Crystal record: YIr4In (F-43m)

This crystal was built from YNi4In (F-43m) by replacing Ni by Ir.

The geometry is from r2SCAN (our DFT code, 500 eV cutoff) under symmetry constraints. Values from the hybrid HSE06 (our DFT code) follow a separate relaxation.

Computing times, on virtual CPUs of a shared Intel Xeon server
Method | k-points | One run
r2SCAN (our DFT code) | 10×10×10 | 62 s on 1 CPU
r2SCAN+rVV10 (our DFT code) | 10×10×10 | 2.9 min on 1 CPU
HSE06 (our DFT code) | 8×8×8 | 77 s on 8 CPUs
One run is the wall time to compute the 6-atom cell from scratch, at fixed geometry with those k-points, plus any analysis of its bands, orbitals and charges, which differs between methods.

A machine-learned potential finds that this structure, once disturbed, distorts and gains at least 13 meV per atom. The plasma energy is the unscreened one, from the bands' slopes on the Fermi surface, which was sampled on a fine grid of its own, and not on the k-mesh. It is not the plasmon's energy, which is shifted by transitions between bands. Among metals that have been measured, Drude fits to optical data mostly come within 10% of such values for simple and noble metals. They are up to about 40% lower for transition metals and their compounds, and lower still for strongly correlated ones. Spin-orbit coupling can matter with Ir: in tests on metals with 5d elements, it lowered the plasma energy by 5% typically and 17% at most. The product ρλ of resistivity and mean free path follows from the Fermi surface alone, which was sampled on a fine grid of its own, and not on the k-mesh. It assumes one mean free path λ for all electrons, and gives neither ρ nor λ by itself. The smaller it is, the less resistivity a thin film's or wire's surfaces add. As a guide to real films it is rough: among metals that have been measured, fits to resistivity against thickness match it for some, and are larger for most, at times tenfold. Spin-orbit coupling can matter with Ir: in tests on W and Pt, it raised ρλ by 10 to 25%. HSE06 tends to make a metal's bands too wide and its moments too large, so a GGA is often nearer to measurement.

The crystal is cubic (F-43m). Its primitive cell in fractional coordinates:
a, b, c = 5.284, 5.284, 5.284 Å; α, β, γ = 60°, 60°, 60°
Ir 0.3756 0.8733 0.3756
Ir 0.3756 0.3756 0.8733
Ir 0.3756 0.3756 0.3756
Ir 0.8733 0.3756 0.3756
Y 0 0 0
In 0.75 0.75 0.75

At 0 K, PBEsol in our DFT code finds it unstable, with imaginary vibration at the zone centre (down to 59i cm⁻¹).

Property | Method and value
Formation energy (eV/atom) | r2SCAN gives −0.437, HSE06 gives −0.444
Volume per atom (Å³) | r2SCAN gives 17.39, HSE06 gives 17.20
Drude plasma energy (mean over directions), in eV | r2SCAN gives 3.46
Resistivity times mean free path, ρλ (mean over directions), in 10⁻¹⁶ Ω m² | r2SCAN gives 11.8

It has no band gap in r2SCAN, and the states at the Fermi level are mainly Ir d. It has none in HSE06 either. GAM in the program VASP disagrees on the formation energy, giving −0.242 eV/atom.